Relaxed structures: Ti5Pd3

Films of Ti5Pd3 with (110) faces were cut to different thicknesses. Each has the bulk's composition, and bare surfaces. The in-plane lattice was held at the bulk's, and all atoms relaxed.

Ti5Pd3 (P4/mmm), relaxed in PBEsol:
{"group": "P4/mmm", "cell": {"a": 2.893, "c": 14.765}, "sites": [["Pd", "1b", 0, 0, 0.5], ["Pd", "2h", 0.5, 0.5, 0.1271], ["Ti", "1a", 0, 0, 0], ["Ti", "2g", 0, 0, 0.2479], ["Ti", "2h", 0.5, 0.5, 0.3748]]}

The (110) surface of Ti5Pd3 (P4/mmm), 4.1 Å film, relaxed in r2SCAN:
16
Lattice="14.8272 0 0 0 4.1333 0 0 0 15.0456" pbc="T T F"
Ti 0 2.067 6.343
Pd 1.543 0 6.614
Ti 5.609 0 6.587
Ti 9.218 0 6.587
Pd 13.284 0 6.614
Pd 7.414 2.067 6.605
Ti 3.533 2.067 6.654
Ti 11.295 2.067 6.654
Ti 3.533 0 8.392
Pd 7.414 0 8.44
Ti 11.295 0 8.392
Pd 1.543 2.067 8.431
Pd 13.284 2.067 8.431
Ti 5.609 2.067 8.458
Ti 9.218 2.067 8.458
Ti 0 0 8.703

The (110) surface of Ti5Pd3 (P4/mmm), 4.1 Å film, relaxed in PBEsol:
16
Lattice="14.7647 0 0 0 4.0911 0 0 0 15.0456" pbc="T T F"
Ti 0 2.046 6.332
Pd 1.533 0 6.624
Ti 5.575 0 6.586
Ti 9.189 0 6.586
Pd 13.232 0 6.624
Pd 7.382 2.046 6.616
Ti 3.523 2.046 6.657
Ti 11.242 2.046 6.657
Ti 3.523 0 8.389
Pd 7.382 0 8.429
Ti 11.242 0 8.389
Pd 1.533 2.046 8.422
Pd 13.232 2.046 8.422
Ti 5.575 2.046 8.459
Ti 9.189 2.046 8.459
Ti 0 0 8.714

The (110) surface of Ti5Pd3 (P4/mmm), 6.1 Å film, relaxed in r2SCAN:
24
Lattice="14.8272 0 0 0 4.1333 0 0 0 17.0913" pbc="T T F"
Ti 3.52 2.067 6.413
Ti 11.307 2.067 6.413
Pd 1.887 0 6.588
Ti 5.658 0 6.614
Ti 9.17 0 6.614
Pd 12.94 0 6.588
Ti 0 2.067 6.646
Pd 7.414 2.067 6.586
Ti 0 0 8.546
Ti 3.633 0 8.546
Pd 7.414 0 8.546
Ti 11.195 0 8.546
Pd 1.993 2.067 8.546
Ti 5.433 2.067 8.546
Ti 9.394 2.067 8.546
Pd 12.834 2.067 8.546
Ti 0 2.067 10.446
Pd 1.887 0 10.504
Ti 5.658 0 10.477
Ti 9.17 0 10.477
Pd 12.94 0 10.504
Pd 7.414 2.067 10.506
Ti 3.52 2.067 10.678
Ti 11.307 2.067 10.678

The (110) surface of Ti5Pd3 (P4/mmm), 6.1 Å film, relaxed in PBEsol:
24
Lattice="14.7647 0 0 0 4.0911 0 0 0 17.0913" pbc="T T F"
Ti 3.522 2.046 6.436
Ti 11.243 2.046 6.436
Pd 1.87 0 6.61
Ti 5.633 0 6.614
Ti 9.132 0 6.614
Pd 12.895 0 6.61
Pd 7.382 2.046 6.608
Ti 0 2.046 6.66
Ti 0 0 8.546
Ti 3.635 0 8.546
Pd 7.382 0 8.546
Ti 11.13 0 8.546
Pd 1.969 2.046 8.546
Ti 5.422 2.046 8.546
Ti 9.343 2.046 8.546
Pd 12.795 2.046 8.546
Ti 0 2.046 10.431
Pd 1.87 0 10.481
Ti 5.633 0 10.477
Ti 9.132 0 10.477
Pd 12.895 0 10.481
Pd 7.382 2.046 10.483
Ti 3.522 2.046 10.655
Ti 11.243 2.046 10.655

The (110) surface of Ti5Pd3 (P4/mmm), 8.2 Å film, relaxed in r2SCAN:
32
Lattice="14.8272 0 0 0 4.1333 0 0 0 19.1369" pbc="T T F"
Ti 3.524 2.067 6.421
Ti 11.303 2.067 6.421
Ti 5.709 0 6.537
Ti 9.118 0 6.537
Pd 1.791 0 6.614
Pd 13.036 0 6.614
Pd 7.414 2.067 6.571
Ti 0 2.067 6.66
Ti 3.679 0 8.446
Ti 11.148 0 8.446
Pd 1.98 2.067 8.542
Ti 5.484 2.067 8.503
Ti 9.343 2.067 8.503
Pd 12.847 2.067 8.542
Ti 0 0 8.642
Pd 7.414 0 8.561
Ti 0 2.067 10.494
Pd 1.98 0 10.595
Ti 5.484 0 10.634
Ti 9.343 0 10.634
Pd 12.847 0 10.595
Pd 7.414 2.067 10.576
Ti 3.679 2.067 10.691
Ti 11.148 2.067 10.691
Ti 0 0 12.477
Pd 1.791 2.067 12.523
Pd 13.036 2.067 12.523
Pd 7.414 0 12.565
Ti 5.709 2.067 12.6
Ti 9.118 2.067 12.6
Ti 3.524 0 12.716
Ti 11.303 0 12.716

The (110) surface of Ti5Pd3 (P4/mmm), 8.2 Å film, relaxed in PBEsol:
32
Lattice="14.7647 0 0 0 4.0911 0 0 0 19.1369" pbc="T T F"
Ti 3.521 2.046 6.442
Ti 11.243 2.046 6.442
Ti 5.688 0 6.549
Ti 9.077 0 6.549
Pd 1.784 0 6.649
Pd 12.98 0 6.649
Pd 7.382 2.046 6.603
Ti 0 2.046 6.688
Ti 3.678 0 8.452
Ti 11.086 0 8.452
Ti 5.461 2.046 8.504
Ti 9.303 2.046 8.504
Pd 7.382 0 8.578
Pd 1.971 2.046 8.558
Pd 12.793 2.046 8.558
Ti 0 0 8.655
Ti 0 2.046 10.482
Pd 1.971 0 10.579
Ti 5.461 0 10.633
Ti 9.303 0 10.633
Pd 12.793 0 10.579
Pd 7.382 2.046 10.559
Ti 3.678 2.046 10.685
Ti 11.086 2.046 10.685
Ti 0 0 12.449
Pd 7.382 0 12.534
Pd 1.784 2.046 12.488
Pd 12.98 2.046 12.488
Ti 5.688 2.046 12.588
Ti 9.077 2.046 12.588
Ti 3.521 0 12.695
Ti 11.243 0 12.695

The (110) surface of Ti5Pd3 (P4/mmm), 10.2 Å film, relaxed in r2SCAN:
40
Lattice="14.8272 0 0 0 4.1333 0 0 0 21.1825" pbc="T T F"
Ti 3.511 2.067 6.43
Ti 11.316 2.067 6.43
Ti 5.705 0 6.491
Ti 9.122 0 6.491
Pd 7.414 2.067 6.488
Pd 1.784 0 6.638
Pd 13.043 0 6.638
Ti 0 2.067 6.702
Ti 3.707 0 8.439
Ti 11.12 0 8.439
Pd 7.414 0 8.531
Ti 5.535 2.067 8.453
Ti 9.292 2.067 8.453
Pd 1.955 2.067 8.563
Pd 12.872 2.067 8.563
Ti 0 0 8.696
Pd 2.015 0 10.591
Ti 5.551 0 10.591
Ti 9.276 0 10.591
Pd 12.812 0 10.591
Ti 0 2.067 10.591
Ti 3.709 2.067 10.591
Pd 7.414 2.067 10.591
Ti 11.119 2.067 10.591
Ti 0 0 12.487
Pd 1.955 2.067 12.619
Pd 12.872 2.067 12.619
Ti 3.707 0 12.744
Pd 7.414 0 12.651
Ti 11.12 0 12.744
Ti 5.535 2.067 12.73
Ti 9.292 2.067 12.73
Pd 1.784 0 14.544
Pd 13.043 0 14.544
Ti 0 2.067 14.481
Ti 5.705 0 14.691
Ti 9.122 0 14.691
Pd 7.414 2.067 14.694
Ti 3.511 2.067 14.752
Ti 11.316 2.067 14.752

The (110) surface of Ti5Pd3 (P4/mmm), 10.2 Å film, relaxed in PBEsol:
40
Lattice="14.7647 0 0 0 4.0911 0 0 0 21.1825" pbc="T T F"
Ti 5.684 0 6.524
Ti 9.081 0 6.524
Ti 3.498 2.046 6.46
Pd 7.382 2.046 6.545
Ti 11.267 2.046 6.46
Pd 1.756 0 6.678
Pd 13.009 0 6.678
Ti 0 2.046 6.701
Ti 3.693 0 8.448
Ti 11.071 0 8.448
Ti 5.506 2.046 8.472
Ti 9.259 2.046 8.472
Pd 7.382 0 8.574
Pd 1.931 2.046 8.584
Pd 12.834 2.046 8.584
Ti 0 0 8.721
Pd 2.005 0 10.591
Ti 5.521 0 10.591
Ti 9.244 0 10.591
Pd 12.76 0 10.591
Ti 0 2.046 10.591
Ti 3.692 2.046 10.591
Pd 7.382 2.046 10.591
Ti 11.073 2.046 10.591
Ti 0 0 12.462
Pd 7.382 0 12.609
Pd 1.931 2.046 12.599
Pd 12.834 2.046 12.599
Ti 3.693 0 12.734
Ti 11.071 0 12.734
Ti 5.506 2.046 12.711
Ti 9.259 2.046 12.711
Pd 1.756 0 14.505
Pd 13.009 0 14.505
Ti 0 2.046 14.481
Pd 7.382 2.046 14.638
Ti 5.684 0 14.659
Ti 9.081 0 14.659
Ti 3.498 2.046 14.722
Ti 11.267 2.046 14.722
